Relaxed structures: SrTe

The outermost plane of Sr on both faces of a (110) film of SrTe was replaced by Zn, Ba or Pb. The film has 8 atoms in its cell. They relaxed, at the in-plane lattice that an earlier step gave it.

A (110) film of SrTe, about 9 Å thick, relaxed in PBEsol (GPAW):
8
Lattice="4.673 0 0 0 6.6086 0 0 0 20.0153" pbc="T T F"
Te 2.336 0 6.418
Sr 2.336 3.304 6.74
Sr 0 0 8.658
Te 0 3.304 8.897
Te 2.336 0 11.119
Sr 2.336 3.304 11.358
Sr 0 0 13.275
Te 0 3.304 13.597

A (110) film of SrTe, about 9 Å thick, with Zn for the outermost Sr, relaxed in PBEsol (GPAW):
8
Lattice="4.673 0 0 0 6.6086 0 0 0 20.1798" pbc="T T F"
Te 2.336 0 6.633
Zn 2.336 3.304 7.503
Sr 0 0 8.672
Te 0 3.304 8.827
Te 2.336 0 11.353
Sr 2.336 3.304 11.507
Zn 0 0 12.677
Te 0 3.304 13.546

A (110) film of SrTe, about 9 Å thick, with Ba for the outermost Sr, relaxed in PBEsol (GPAW):
8
Lattice="4.673 0 0 0 6.6086 0 0 0 20.1798" pbc="T T F"
Te 2.336 0 6.47
Ba 2.336 3.304 6.649
Sr 0 0 8.751
Te 0 3.304 9.002
Te 2.336 0 11.177
Sr 2.336 3.304 11.429
Ba 0 0 13.531
Te 0 3.304 13.71

A (110) film of SrTe, about 9 Å thick, with Pb for the outermost Sr, relaxed in PBEsol (GPAW):
8
Lattice="4.673 0 0 0 6.6086 0 0 0 20.1798" pbc="T T F"
Te 2.336 0 6.527
Pb 2.336 3.304 6.945
Sr 0 0 8.659
Te 0 3.304 8.959
Te 2.336 0 11.221
Sr 2.336 3.304 11.521
Pb 0 0 13.235
Te 0 3.304 13.652
